Monoclinic NbSnS4 from first principles

The starting structure is that of SnS2 (P-3m1), with 1/2 of the Sn replaced by Nb in one ordered arrangement.

How was it computed?
We optimised the atoms and lattice with plane-wave PBE+D3(BJ) in GPAW, keeping the symmetry.

Computing times, on virtual CPUs of a shared server
Method | k-points | One run
PBE+D3(BJ) (GPAW) | 11×7×11 | 5.1 min on 8 CPUs
One run is the wall time to compute the 6-atom cell from scratch, at fixed geometry with those k-points, plus any analysis of its bands, orbitals and charges, which differs between methods.

The density of states is a broadened average over interpolated bands, and can be 20% or more from the value at the Fermi level itself. The formation energy's elemental references include the S8 molecule.

Where are the atoms?
The crystal is monoclinic, C2/m (No. 12), with a = 12.824 Å, b = 3.512 Å, c = 6.441 Å, β = 119.9°. Its sites are S 4i (0.6292, 0, 0.286), 4i (0.1300, 0, 0.820); Nb 2a (0, 0, 0); Sn 2d (0, 1/2, 1/2).

What does the calculation predict?
Method | Formation energy (eV/atom) | Volume per atom (Å³) | Density of states at E_F (states/eV per atom)
PBE+D3(BJ) | −0.779 | 20.96 | 0.41

It has no band gap in PBE+D3(BJ), and the states at the Fermi level are mainly Nb d and S p.